Relaxed structures: TaS2

In TaS2, every S atom was replaced by O or Te. Each began in the structure of TaS2, and the atoms and the lattice relaxed within its symmetry.

TaS2 (P-3m1), relaxed in LDA (VASP):
{"group": "P-3m1", "cell": {"a": 3.296, "c": 5.732}, "sites": [["S", "2d", "1/3", "2/3", 0.2689], ["Ta", "1a", 0, 0, 0]]}

TaS2 (P-3m1), relaxed in SCAN+rVV10 (VASP):
{"group": "P-3m1", "cell": {"a": 3.352, "c": 5.929}, "sites": [["S", "2d", "1/3", "2/3", 0.2561], ["Ta", "1a", 0, 0, 0]]}

TaS2 (P-3m1), relaxed in HSE06+D3(BJ) (our DFT code):
{"group": "P-3m1", "cell": {"a": 3.304, "c": 5.7}, "sites": [["S", "2d", "1/3", "2/3", 0.2689], ["Ta", "1a", 0, 0, 0]]}

TaO2 (P-3m1), unstable to distortion according to a learned potential, relaxed in r2SCAN+D3(BJ) (our DFT code):
{"group": "P-3m1", "cell": {"a": 3.028, "c": 4.706}, "sites": [["O", "2d", "1/3", "2/3", 0.234], ["Ta", "1a", 0, 0, 0]]}

TaO2 (P-3m1), unstable to distortion according to a learned potential, relaxed in rVV10 (our DFT code):
{"group": "P-3m1", "cell": {"a": 3.078, "c": 4.67}, "sites": [["O", "2d", "1/3", "2/3", 0.238], ["Ta", "1a", 0, 0, 0]]}

TaO2 (P-3m1), unstable to distortion according to a learned potential, relaxed in LDA (VASP):
{"group": "P-3m1", "cell": {"a": 3.003, "c": 4.651}, "sites": [["O", "2d", "1/3", "2/3", 0.2381], ["Ta", "1a", 0, 0, 0]]}

TaO2 (P-3m1), unstable to distortion according to a learned potential, relaxed in r2SCAN+rVV10 (our DFT code):
{"group": "P-3m1", "cell": {"a": 3.028, "c": 4.655}, "sites": [["O", "2d", "1/3", "2/3", 0.2366], ["Ta", "1a", 0, 0, 0]]}

TaO2 (P-3m1), unstable to distortion according to a learned potential, relaxed in SCAN+rVV10 (VASP):
{"group": "P-3m1", "cell": {"a": 3.025, "c": 4.67}, "sites": [["O", "2d", "1/3", "2/3", 0.236], ["Ta", "1a", 0, 0, 0]]}

TaO2 (P-3m1), unstable to distortion according to a learned potential, relaxed in HSE06+D3(BJ) (our DFT code):
{"group": "P-3m1", "cell": {"a": 3.003, "c": 4.632}, "sites": [["O", "2d", "1/3", "2/3", 0.2391], ["Ta", "1a", 0, 0, 0]]}

TaTe2 (P-3m1), relaxed in r2SCAN+D3(BJ) (our DFT code):
{"group": "P-3m1", "cell": {"a": 3.695, "c": 6.905}, "sites": [["Ta", "1a", 0, 0, 0], ["Te", "2d", "1/3", "2/3", 0.26]]}

TaTe2 (P-3m1), relaxed in LDA (VASP):
{"group": "P-3m1", "cell": {"a": 3.621, "c": 6.674}, "sites": [["Ta", "1a", 0, 0, 0], ["Te", "2d", "1/3", "2/3", 0.2716]]}

TaTe2 (P-3m1), relaxed in r2SCAN+rVV10 (our DFT code):
{"group": "P-3m1", "cell": {"a": 3.699, "c": 6.933}, "sites": [["Ta", "1a", 0, 0, 0], ["Te", "2d", "1/3", "2/3", 0.2591]]}

TaTe2 (P-3m1), relaxed in SCAN+rVV10 (VASP):
{"group": "P-3m1", "cell": {"a": 3.653, "c": 7.008}, "sites": [["Ta", "1a", 0, 0, 0], ["Te", "2d", "1/3", "2/3", 0.2575]]}

TaTe2 (P-3m1), relaxed in HSE06+D3(BJ) (our DFT code):
{"group": "P-3m1", "cell": {"a": 3.595, "c": 6.549}, "sites": [["Ta", "1a", 0, 0, 0], ["Te", "2d", "1/3", "2/3", 0.2771]]}
